Relaxed structures: Zn7S3Te4

In Zn7S3Te4, a fraction x of the Te atoms was replaced by Se. Every composition used one cell of 14 atoms with 4 of these sites, and the atoms and the lattice relaxed.

Zn7S3Te4 (Imm2), relaxed in r2SCAN (VASP):
{"group": "Imm2", "cell": {"a": 4.112, "b": 28.963, "c": 5.741}, "sites": [["S", "2a", 0, 0, 0.2558], ["S", "4d", 0, 0.438, 0.252], ["Te", "4d", 0, 0.1341, 0.2513], ["Te", "4d", 0, 0.2907, 0.2502], ["Zn", "2b", 0, 0.5, 0.5255], ["Zn", "4d", 0, 0.0617, 0.5273], ["Zn", "4d", 0, 0.2128, 0.4786], ["Zn", "4d", 0, 0.3705, 0.4749]]}

Zn7S3Te4 (Imm2), relaxed in PBEsol (VASP):
{"group": "Imm2", "cell": {"a": 4.082, "b": 28.788, "c": 5.701}, "sites": [["S", "2a", 0, 0, 0.7449], ["S", "4d", 0, 0.4382, 0.7484], ["Te", "4d", 0, 0.1341, 0.7482], ["Te", "4d", 0, 0.2909, 0.7492], ["Zn", "2b", 0, 0.5, 0.4736], ["Zn", "4d", 0, 0.0616, 0.472], ["Zn", "4d", 0, 0.2129, 0.5224], ["Zn", "4d", 0, 0.3707, 0.5256]]}

Zn7S3Te3Se (Cm), relaxed in PBEsol (VASP):
{"group": "Cm", "cell": {"a": 28.952, "b": 4.039, "c": 5.656, "beta": 101.26}, "sites": [["S", "2a", 0.0001, 0, 0.2538], ["S", "2a", 0.0645, 0.5, 0.8156], ["S", "2a", 0.4383, 0, 0.689], ["Se", "2a", 0.209, 0.5, 0.9565], ["Te", "2a", 0.1368, 0, 0.3882], ["Te", "2a", 0.2883, 0, 0.5396], ["Te", "2a", 0.3631, 0.5, 0.116], ["Zn", "2a", 0.0013, 0.5, 0.0252], ["Zn", "2a", 0.0628, 0, 0.5867], ["Zn", "2a", 0.1343, 0.5, 0.1021], ["Zn", "2a", 0.2128, 0, 0.72], ["Zn", "2a", 0.2817, 0.5, 0.2543], ["Zn", "2a", 0.3696, 0, 0.8403], ["Zn", "2a", 0.4373, 0.5, 0.4628]]}

Zn7S3Te2Se2 (Imm2), relaxed in r2SCAN (VASP):
{"group": "Imm2", "cell": {"a": 4.018, "b": 28.297, "c": 5.62}, "sites": [["S", "2a", 0, 0, 0.7457], ["S", "4d", 0, 0.4352, 0.7478], ["Se", "4d", 0, 0.1331, 0.75], ["Te", "4d", 0, 0.2903, 0.7489], ["Zn", "2b", 0, 0.5, 0.4821], ["Zn", "4d", 0, 0.0647, 0.4797], ["Zn", "4d", 0, 0.208, 0.5346], ["Zn", "4d", 0, 0.3687, 0.5002]]}

Zn7S3Te2Se2 (Imm2), relaxed in PBEsol (VASP):
{"group": "Imm2", "cell": {"a": 3.993, "b": 28.125, "c": 5.589}, "sites": [["S", "2b", 0, 0.5, 0.2541], ["S", "4d", 0, 0.0647, 0.2521], ["Se", "4d", 0, 0.367, 0.2499], ["Te", "4d", 0, 0.2098, 0.2514], ["Zn", "2a", 0, 0, 0.5192], ["Zn", "4d", 0, 0.1312, 0.4992], ["Zn", "4d", 0, 0.2921, 0.4646], ["Zn", "4d", 0, 0.4355, 0.5212]]}

Zn7S3TeSe3 (Cm), relaxed in PBEsol (VASP):
{"group": "Cm", "cell": {"a": 28.287, "b": 3.948, "c": 5.55, "beta": 101.31}, "sites": [["S", "2a", 0.0646, 0.5, 0.8155], ["S", "2a", 0.4326, 0, 0.6845], ["S", "2a", 0.4998, 0.5, 0.2528], ["Se", "2a", 0.136, 0, 0.3863], ["Se", "2a", 0.2907, 0, 0.5394], ["Se", "2a", 0.3639, 0.5, 0.1143], ["Te", "2a", 0.2123, 0.5, 0.9631], ["Zn", "2a", 0.0658, 0, 0.5833], ["Zn", "2a", 0.1323, 0.5, 0.1274], ["Zn", "2a", 0.2135, 0, 0.6718], ["Zn", "2a", 0.2917, 0.5, 0.2872], ["Zn", "2a", 0.3639, 0, 0.8581], ["Zn", "2a", 0.4341, 0.5, 0.4512], ["Zn", "2a", 0.4987, 0, 0.0149]]}

Zn7S3Se4 (Imm2), relaxed in PBEsol (VASP):
{"group": "Imm2", "cell": {"a": 3.903, "b": 27.366, "c": 5.507}, "sites": [["S", "2b", 0, 0.5, 0.7488], ["S", "4d", 0, 0.0674, 0.7496], ["Se", "4d", 0, 0.2123, 0.7503], ["Se", "4d", 0, 0.361, 0.7493], ["Zn", "2a", 0, 0, 0.4882], ["Zn", "4d", 0, 0.1374, 0.5105], ["Zn", "4d", 0, 0.2865, 0.5094], ["Zn", "4d", 0, 0.4329, 0.4873]]}
